Relaxed structures: Ge3P4

In Ge3P4, one Ge atom in 24 was replaced by B, Si or In. All runs used one cell of 56 atoms, in which the atoms and the lattice relaxed.

Ge3P4 (P-43m), relaxed in PBEsol (GPAW):
{"group": "P-43m", "cell": {"a": 5.176}, "sites": [["Ge", "3c", 0, 0.5, 0.5], ["P", "4e", 0.2155, 0.2155, 0.2155]]}

Ge3P4 (P-43m), relaxed in BLYP+D3(BJ)-ATM (our DFT code):
{"group": "P-43m", "cell": {"a": 5.222}, "sites": [["Ge", "3c", 0, 0.5, 0.5], ["P", "4e", 0.2191, 0.2191, 0.2191]]}

Ge3P4 (P-43m), relaxed in r2SCAN+SOC (our DFT code):
{"group": "P-43m", "cell": {"a": 5.227}, "sites": [["Ge", "3c", 0, 0.5, 0.5], ["P", "4e", 0.223, 0.223, 0.223]]}

B substituting for Ge in Ge3P4 (P-43m), 1 in 24, relaxed in r2SCAN (our DFT code):
{"group": "P-42m", "cell": {"a": 10.42, "c": 10.328}, "sites": [["B", "1a", 0, 0, 0], ["Ge", "1b", 0.5, 0.5, 0.5], ["Ge", "1c", 0, 0, 0.5], ["Ge", "1d", 0.5, 0.5, 0], ["Ge", "2e", 0, 0.5, 0], ["Ge", "2f", 0, 0.5, 0.5], ["Ge", "8o", 0.0008, 0.245, 0.2437], ["Ge", "8o", 0.2494, 0.4998, 0.2499], ["P", "4n", 0.1201, 0.1201, 0.9023], ["P", "4n", 0.1391, 0.1391, 0.3889], ["P", "4n", 0.3608, 0.3608, 0.8889], ["P", "4n", 0.3608, 0.3608, 0.3899], ["P", "8o", 0.1371, 0.3589, 0.614], ["P", "8o", 0.1404, 0.3608, 0.1086]]}

B substituting for Ge in Ge3P4 (P-43m), 1 in 24, relaxed in PBEsol (GPAW):
{"group": "P-42m", "cell": {"a": 10.31, "c": 10.23}, "sites": [["B", "1a", 0, 0, 0], ["Ge", "1b", 0.5, 0.5, 0.5], ["Ge", "1c", 0, 0, 0.5], ["Ge", "1d", 0.5, 0.5, 0], ["Ge", "2e", 0, 0.5, 0], ["Ge", "2f", 0, 0.5, 0.5], ["Ge", "8o", 0.0013, 0.2445, 0.245], ["Ge", "8o", 0.2492, 0.4992, 0.25], ["P", "4n", 0.1214, 0.1214, 0.905], ["P", "4n", 0.1436, 0.1436, 0.3943], ["P", "4n", 0.3564, 0.3564, 0.3942], ["P", "4n", 0.3574, 0.3574, 0.8919], ["P", "8o", 0.1413, 0.3545, 0.6102], ["P", "8o", 0.1443, 0.3557, 0.105]]}

B substituting for Ge in Ge3P4 (P-43m), 1 in 24, relaxed in BLYP+D3(BJ)-ATM (our DFT code):
{"group": "P-42m", "cell": {"a": 10.407, "c": 10.32}, "sites": [["B", "1a", 0, 0, 0], ["Ge", "1b", 0.5, 0.5, 0.5], ["Ge", "1c", 0, 0, 0.5], ["Ge", "1d", 0.5, 0.5, 0], ["Ge", "2e", 0, 0.5, 0], ["Ge", "2f", 0, 0.5, 0.5], ["Ge", "8o", 0.0009, 0.2447, 0.2439], ["Ge", "8o", 0.2492, 0.4998, 0.2499], ["P", "4n", 0.1205, 0.1205, 0.9043], ["P", "4n", 0.1411, 0.1411, 0.3911], ["P", "4n", 0.3589, 0.3589, 0.3917], ["P", "4n", 0.359, 0.359, 0.8905], ["P", "8o", 0.1392, 0.3566, 0.6122], ["P", "8o", 0.1424, 0.3586, 0.1068]]}

B substituting for Ge in Ge3P4 (P-43m), 1 in 24, relaxed in r2SCAN+SOC (our DFT code):
{"group": "P-42m", "cell": {"a": 10.419, "c": 10.335}, "sites": [["B", "1a", 0, 0, 0], ["Ge", "1b", 0.5, 0.5, 0.5], ["Ge", "1c", 0, 0, 0.5], ["Ge", "1d", 0.5, 0.5, 0], ["Ge", "2e", 0, 0.5, 0], ["Ge", "2f", 0, 0.5, 0.5], ["Ge", "8o", 0.0007, 0.245, 0.2436], ["Ge", "8o", 0.2494, 0.5, 0.2499], ["P", "4n", 0.1201, 0.1201, 0.9023], ["P", "4n", 0.1389, 0.1389, 0.3886], ["P", "4n", 0.3609, 0.3609, 0.8888], ["P", "4n", 0.361, 0.361, 0.3896], ["P", "8o", 0.1373, 0.3587, 0.614], ["P", "8o", 0.1404, 0.3609, 0.1088]]}

Si substituting for Ge in Ge3P4 (P-43m), 1 in 24, relaxed in r2SCAN (our DFT code):
{"group": "P-42m", "cell": {"a": 10.449, "c": 10.428}, "sites": [["Ge", "1b", 0.5, 0.5, 0.5], ["Ge", "1c", 0, 0, 0.5], ["Ge", "1d", 0.5, 0.5, 0], ["Ge", "2e", 0, 0.5, 0], ["Ge", "2f", 0, 0.5, 0.5], ["Ge", "8o", 0.0008, 0.2494, 0.2488], ["Ge", "8o", 0.2501, 0.4999, 0.75], ["P", "4n", 0.1343, 0.1343, 0.8912], ["P", "4n", 0.1388, 0.1388, 0.3887], ["P", "4n", 0.3613, 0.3613, 0.3889], ["P", "4n", 0.3614, 0.3614, 0.8886], ["P", "8o", 0.1384, 0.3608, 0.6121], ["P", "8o", 0.1392, 0.3616, 0.1109], ["Si", "1a", 0, 0, 0]]}

Si substituting for Ge in Ge3P4 (P-43m), 1 in 24, relaxed in PBEsol (GPAW):
{"group": "P-42m", "cell": {"a": 10.355, "c": 10.313}, "sites": [["Ge", "1b", 0.5, 0.5, 0.5], ["Ge", "1c", 0, 0, 0.5], ["Ge", "1d", 0.5, 0.5, 0], ["Ge", "2e", 0, 0.5, 0], ["Ge", "2f", 0, 0.5, 0.5], ["Ge", "8o", 0.0011, 0.2492, 0.2487], ["Ge", "8o", 0.2499, 0.4998, 0.2499], ["P", "4n", 0.1373, 0.1373, 0.8952], ["P", "4n", 0.1425, 0.1425, 0.3929], ["P", "4n", 0.3577, 0.3577, 0.3926], ["P", "4n", 0.3577, 0.3577, 0.8924], ["P", "8o", 0.1418, 0.357, 0.6085], ["P", "8o", 0.1431, 0.3577, 0.1066], ["Si", "1a", 0, 0, 0]]}

Si substituting for Ge in Ge3P4 (P-43m), 1 in 24, relaxed in BLYP+D3(BJ)-ATM (our DFT code):
{"group": "P-42m", "cell": {"a": 10.44, "c": 10.407}, "sites": [["Ge", "1b", 0.5, 0.5, 0.5], ["Ge", "1c", 0, 0, 0.5], ["Ge", "1d", 0.5, 0.5, 0], ["Ge", "2e", 0, 0.5, 0], ["Ge", "2f", 0, 0.5, 0.5], ["Ge", "8o", 0.001, 0.2492, 0.2485], ["Ge", "8o", 0.25, 0.5, 0.2498], ["P", "4n", 0.1354, 0.1354, 0.8937], ["P", "4n", 0.1406, 0.1406, 0.3906], ["P", "4n", 0.3595, 0.3595, 0.3908], ["P", "4n", 0.3595, 0.3595, 0.8907], ["P", "8o", 0.1402, 0.3588, 0.6104], ["P", "8o", 0.1413, 0.3595, 0.1085], ["Si", "1a", 0, 0, 0]]}

Si substituting for Ge in Ge3P4 (P-43m), 1 in 24, relaxed in r2SCAN+SOC (our DFT code):
{"group": "P-42m", "cell": {"a": 10.451, "c": 10.425}, "sites": [["Ge", "1b", 0.5, 0.5, 0.5], ["Ge", "1c", 0, 0, 0.5], ["Ge", "1d", 0.5, 0.5, 0], ["Ge", "2e", 0, 0.5, 0], ["Ge", "2f", 0, 0.5, 0.5], ["Ge", "8o", 0.0008, 0.2494, 0.2487], ["Ge", "8o", 0.2501, 0.4999, 0.75], ["P", "4n", 0.1343, 0.1343, 0.8913], ["P", "4n", 0.1387, 0.1387, 0.3886], ["P", "4n", 0.3614, 0.3614, 0.3889], ["P", "4n", 0.3615, 0.3615, 0.8886], ["P", "8o", 0.1383, 0.3608, 0.6121], ["P", "8o", 0.1392, 0.3616, 0.1107], ["Si", "1a", 0, 0, 0]]}

In substituting for Ge in Ge3P4 (P-43m), 1 in 24, relaxed in r2SCAN (our DFT code):
{"group": "P-42m", "cell": {"a": 10.445, "c": 10.57}, "sites": [["Ge", "1b", 0.5, 0.5, 0.5], ["Ge", "1c", 0, 0, 0.5], ["Ge", "1d", 0.5, 0.5, 0], ["Ge", "2e", 0, 0.5, 0], ["Ge", "2f", 0, 0.5, 0.5], ["Ge", "8o", 0.0025, 0.2513, 0.7463], ["Ge", "8o", 0.2488, 0.4995, 0.7506], ["In", "1a", 0, 0, 0], ["P", "4n", 0.1384, 0.1384, 0.389], ["P", "4n", 0.1473, 0.1473, 0.8774], ["P", "4n", 0.3606, 0.3606, 0.889], ["P", "4n", 0.3623, 0.3623, 0.3859], ["P", "8o", 0.1365, 0.3609, 0.1134], ["P", "8o", 0.1386, 0.3636, 0.6095]]}

In substituting for Ge in Ge3P4 (P-43m), 1 in 24, relaxed in PBEsol (GPAW):
{"group": "P-42m", "cell": {"a": 10.371, "c": 10.422}, "sites": [["Ge", "1b", 0.5, 0.5, 0.5], ["Ge", "1c", 0, 0, 0.5], ["Ge", "1d", 0.5, 0.5, 0], ["Ge", "2e", 0, 0.5, 0], ["Ge", "2f", 0, 0.5, 0.5], ["Ge", "8o", 0.0023, 0.251, 0.7476], ["Ge", "8o", 0.2496, 0.4989, 0.7514], ["In", "1a", 0, 0, 0], ["P", "4n", 0.1416, 0.1416, 0.3915], ["P", "4n", 0.1513, 0.1513, 0.8838], ["P", "4n", 0.3572, 0.3572, 0.8943], ["P", "4n", 0.3591, 0.3591, 0.3892], ["P", "8o", 0.1403, 0.3577, 0.1094], ["P", "8o", 0.1421, 0.3602, 0.6065]]}

In substituting for Ge in Ge3P4 (P-43m), 1 in 24, relaxed in BLYP+D3(BJ)-ATM (our DFT code):
{"group": "P-42m", "cell": {"a": 10.442, "c": 10.531}, "sites": [["Ge", "1b", 0.5, 0.5, 0.5], ["Ge", "1c", 0, 0, 0.5], ["Ge", "1d", 0.5, 0.5, 0], ["Ge", "2e", 0, 0.5, 0], ["Ge", "2f", 0, 0.5, 0.5], ["Ge", "8o", 0.0022, 0.2512, 0.747], ["Ge", "8o", 0.2492, 0.4994, 0.7507], ["In", "1a", 0, 0, 0], ["P", "4n", 0.1404, 0.1404, 0.3906], ["P", "4n", 0.1494, 0.1494, 0.8808], ["P", "4n", 0.3588, 0.3588, 0.8913], ["P", "4n", 0.3602, 0.3602, 0.3882], ["P", "8o", 0.1388, 0.3592, 0.1112], ["P", "8o", 0.1405, 0.3616, 0.6077]]}

In substituting for Ge in Ge3P4 (P-43m), 1 in 24, relaxed in r2SCAN+SOC (our DFT code):
{"group": "P-42m", "cell": {"a": 10.446, "c": 10.567}, "sites": [["Ge", "1b", 0.5, 0.5, 0.5], ["Ge", "1c", 0, 0, 0.5], ["Ge", "1d", 0.5, 0.5, 0], ["Ge", "2e", 0, 0.5, 0], ["Ge", "2f", 0, 0.5, 0.5], ["Ge", "8o", 0.0024, 0.2513, 0.7463], ["Ge", "8o", 0.2489, 0.4995, 0.7507], ["In", "1a", 0, 0, 0], ["P", "4n", 0.1385, 0.1385, 0.389], ["P", "4n", 0.1472, 0.1472, 0.8775], ["P", "4n", 0.3606, 0.3606, 0.889], ["P", "4n", 0.3623, 0.3623, 0.3859], ["P", "8o", 0.1365, 0.3609, 0.1134], ["P", "8o", 0.1386, 0.3637, 0.6096]]}
